K2NaGaI4 (P2/m)

The starting structure is a calculated one from the Alexandria database (agm004861832).

Method
We optimised the atoms and lattice with plane-wave r2SCAN in our DFT code, keeping the symmetry. For comparison we relaxed it with the hybrid HSE06 (VASP) and PBEsol (our DFT code).

Computing times, on virtual CPUs of a shared AMD EPYC server
Method | k-points | One run
r2SCAN (our DFT code) | 4×6×4 | 95 s on 1 CPU
PBEsol (our DFT code) | 4×6×4 | 71 s on 1 CPU
r2SCAN+SOC (our DFT code) | 4×6×4 | 60 s on 4 CPUs
HSE03 (VASP) | 2×3×2 | not given
HSE06 (VASP) | 2×3×2 | not given
One run is the wall time to compute the 8-atom cell from scratch, at fixed geometry with those k-points, plus any analysis of its bands, orbitals and charges, which differs between methods. Semilocal runs correct the energies, forces and stresses of HSE03 (VASP) and HSE06 (VASP) for a coarse k-mesh, and a single run's time leaves them out.

Spin-orbit coupling is left out of the properties listed below, though the crystal holds I. The formation energy's elemental references include the I2 molecule. The HSE06 k-mesh is coarse, which can put its gap about 0.05 eV off.

Structure
data_K2NaGaI4
_symmetry_space_group_name_H-M 'P2/m'
_symmetry_Int_Tables_number 10
_cell_length_a 8.356
_cell_length_b 4.809
_cell_length_c 8.382
_cell_angle_alpha 90
_cell_angle_beta 109.28
_cell_angle_gamma 90
loop_
_atom_site_label
_atom_site_fract_x
_atom_site_fract_y
_atom_site_fract_z
Na1 0 0.5 0.5
K1 0 0 0
K2 0.5 0.5 0
Ga1 0.5 0 0.5
I1 0.239 0 0.7281
I2 0.2525 0.5 0.2697

K has 6 I at 3.49 to 3.53 Å; Na has 6 I at 3.30 Å; Ga has 6 I at 3.34 Å.

Stability
At 0 K, r2SCAN finds no imaginary vibration at the zone centre.

Properties
Property | Method and value
Band gap (eV) | r2SCAN gives 3.43, HSE06 gives 3.86, PBEsol gives 2.89
Formation energy (eV/atom) | r2SCAN gives −1.402, HSE06 gives −1.300, PBEsol gives −1.264
Volume per atom (Å³) | r2SCAN gives 39.74, HSE06 gives 40.52, PBEsol gives 37.97
Mean static permittivity | r2SCAN gives 11.4, PBEsol gives 9.3
Bulk modulus (GPa) | PBEsol gives 15
Harmonic-mean electron mass (m_e) | r2SCAN gives 0.538

In r2SCAN the gap is indirect; the valence edge is mainly I p and Ga s.